Relaxed structures: Ga4AlAsSb4

In Ga4AlAsSb4, every As atom was replaced by N or P. Each began in the structure of Ga4AlAsSb4, and the atoms and the lattice relaxed within its symmetry.

Ga4AlAsSb4 (R3m), relaxed in AM05 (VASP):
{"group": "R3m", "cell": {"a": 4.281, "c": 52.422}, "sites": [["Al", "3a", 0, 0, 0.5986], ["As", "3a", 0, 0, 0.8497], ["Ga", "3a", 0, 0, 0.0004], ["Ga", "3a", 0, 0, 0.1967], ["Ga", "3a", 0, 0, 0.4016], ["Ga", "3a", 0, 0, 0.8028], ["Sb", "3a", 0, 0, 0.0509], ["Sb", "3a", 0, 0, 0.2475], ["Sb", "3a", 0, 0, 0.4521], ["Sb", "3a", 0, 0, 0.6497]]}

Ga4AlNSb4 (R3m), unstable to distortion according to a learned potential, relaxed in r2SCAN (our DFT code):
{"group": "R3m", "cell": {"a": 4.168, "c": 50.95}, "sites": [["Al", "3a", 0, 0, 0.4046], ["Ga", "3a", 0, 0, 0.1892], ["Ga", "3a", 0, 0, 0.595], ["Ga", "3a", 0, 0, 0.8094], ["Ga", "3a", 0, 0, 0.9996], ["N", "3a", 0, 0, 0.1517], ["Sb", "3a", 0, 0, 0.3521], ["Sb", "3a", 0, 0, 0.5437], ["Sb", "3a", 0, 0, 0.7571], ["Sb", "3a", 0, 0, 0.9478]]}

Ga4AlNSb4 (R3m), unstable to distortion according to a learned potential, relaxed in PBEsol (our DFT code):
{"group": "R3m", "cell": {"a": 4.144, "c": 50.944}, "sites": [["Al", "3a", 0, 0, 0.5955], ["Ga", "3a", 0, 0, 0.0006], ["Ga", "3a", 0, 0, 0.1903], ["Ga", "3a", 0, 0, 0.4051], ["Ga", "3a", 0, 0, 0.8111], ["N", "3a", 0, 0, 0.8486], ["Sb", "3a", 0, 0, 0.0521], ["Sb", "3a", 0, 0, 0.2426], ["Sb", "3a", 0, 0, 0.4563], ["Sb", "3a", 0, 0, 0.6478]]}

Ga4AlNSb4 (R3m), unstable to distortion according to a learned potential, relaxed in HSE06 (our DFT code):
{"group": "R3m", "cell": {"a": 4.165, "c": 50.993}, "sites": [["Al", "3a", 0, 0, 0.4046], ["Ga", "3a", 0, 0, 0.189], ["Ga", "3a", 0, 0, 0.5951], ["Ga", "3a", 0, 0, 0.8093], ["Ga", "3a", 0, 0, 0.9997], ["N", "3a", 0, 0, 0.1516], ["Sb", "3a", 0, 0, 0.3522], ["Sb", "3a", 0, 0, 0.5437], ["Sb", "3a", 0, 0, 0.757], ["Sb", "3a", 0, 0, 0.9479]]}

Ga4AlNSb4 (R3m), unstable to distortion according to a learned potential, relaxed in HISS (our DFT code):
{"group": "R3m", "cell": {"a": 4.14, "c": 50.599}, "sites": [["Al", "3a", 0, 0, 0.5954], ["Ga", "3a", 0, 0, 0.0004], ["Ga", "3a", 0, 0, 0.1908], ["Ga", "3a", 0, 0, 0.4049], ["Ga", "3a", 0, 0, 0.8107], ["N", "3a", 0, 0, 0.8483], ["Sb", "3a", 0, 0, 0.0522], ["Sb", "3a", 0, 0, 0.2429], ["Sb", "3a", 0, 0, 0.4564], ["Sb", "3a", 0, 0, 0.648]]}

Ga4AlPSb4 (R3m), relaxed in PBEsol (our DFT code):
{"group": "R3m", "cell": {"a": 4.238, "c": 51.964}, "sites": [["Al", "3a", 0, 0, 0.402], ["Ga", "3a", 0, 0, 0.1957], ["Ga", "3a", 0, 0, 0.5977], ["Ga", "3a", 0, 0, 0.8046], ["Ga", "3a", 0, 0, 0.9995], ["P", "3a", 0, 0, 0.1504], ["Sb", "3a", 0, 0, 0.3507], ["Sb", "3a", 0, 0, 0.547], ["Sb", "3a", 0, 0, 0.7535], ["Sb", "3a", 0, 0, 0.9488]]}

Ga4AlPSb4 (R3m), relaxed in AM05 (VASP):
{"group": "R3m", "cell": {"a": 4.249, "c": 52.095}, "sites": [["Al", "3a", 0, 0, 0.598], ["Ga", "3a", 0, 0, 0.0005], ["Ga", "3a", 0, 0, 0.1954], ["Ga", "3a", 0, 0, 0.4023], ["Ga", "3a", 0, 0, 0.8042], ["P", "3a", 0, 0, 0.8495], ["Sb", "3a", 0, 0, 0.0512], ["Sb", "3a", 0, 0, 0.2465], ["Sb", "3a", 0, 0, 0.453], ["Sb", "3a", 0, 0, 0.6493]]}

Ga4AlPSb4 (R3m), relaxed in HSE06 (our DFT code):
{"group": "R3m", "cell": {"a": 4.256, "c": 52.159}, "sites": [["Al", "3a", 0, 0, 0.5981], ["Ga", "3a", 0, 0, 0.0004], ["Ga", "3a", 0, 0, 0.1957], ["Ga", "3a", 0, 0, 0.4022], ["Ga", "3a", 0, 0, 0.8041], ["P", "3a", 0, 0, 0.8495], ["Sb", "3a", 0, 0, 0.0511], ["Sb", "3a", 0, 0, 0.2468], ["Sb", "3a", 0, 0, 0.4529], ["Sb", "3a", 0, 0, 0.6492]]}

Ga4AlPSb4 (R3m), relaxed in HISS (our DFT code):
{"group": "R3m", "cell": {"a": 4.227, "c": 51.833}, "sites": [["Al", "3a", 0, 0, 0.4019], ["Ga", "3a", 0, 0, 0.196], ["Ga", "3a", 0, 0, 0.5978], ["Ga", "3a", 0, 0, 0.8043], ["Ga", "3a", 0, 0, 0.9995], ["P", "3a", 0, 0, 0.1506], ["Sb", "3a", 0, 0, 0.3506], ["Sb", "3a", 0, 0, 0.5471], ["Sb", "3a", 0, 0, 0.7533], ["Sb", "3a", 0, 0, 0.9488]]}
